Relaxed structures: WMoGe2Si2

One point defect at a time was put into WMoGe2Si2: Si vacancy (next to 5 Ge, 4 Mo and 1 W); W vacancy. The perfect cell has 24 atoms. Its lattice was held, and the atoms relaxed.

A neutral Si vacancy (next to 5 Ge, 4 Mo and 1 W) in WMoGe2Si2 (P4mm), 24-atom cell, relaxed in PBEsol (VASP):
{"group": "I4mm", "cell": {"a": 6.502, "c": 16.011}, "sites": [["Ge", "2a", 0, 0, 0.18], ["Ge", "2a", 0, 0, 0.6675], ["Ge", "4b", 0, 0.5, 0.1678], ["Ge", "8c", 0.2389, 0.2389, 0.4135], ["Mo", "8c", 0.2434, 0.2434, 0.75], ["Si", "2a", 0, 0, 0.8343], ["Si", "4b", 0, 0.5, 0.3305], ["Si", "8c", 0.2454, 0.2454, 0.0817], ["W", "2a", 0, 0, 0.0013], ["W", "2a", 0, 0, 0.5058], ["W", "4b", 0, 0.5, 0.0014]]}

A neutral W vacancy in WMoGe2Si2 (P4mm), 24-atom cell, relaxed in PBEsol (VASP):
{"group": "I4mm", "cell": {"a": 6.502, "c": 16.011}, "sites": [["Ge", "2a", 0, 0, 0.1656], ["Ge", "2a", 0, 0, 0.6664], ["Ge", "4b", 0, 0.5, 0.1678], ["Ge", "8c", 0.2429, 0.2429, 0.919], ["Mo", "8c", 0.2493, 0.2493, 0.2518], ["Si", "2a", 0, 0, 0.3325], ["Si", "2a", 0, 0, 0.8267], ["Si", "4b", 0, 0.5, 0.3318], ["Si", "8c", 0.2478, 0.2478, 0.0797], ["W", "2a", 0, 0, 0.5021], ["W", "4b", 0, 0.5, 0.0021]]}
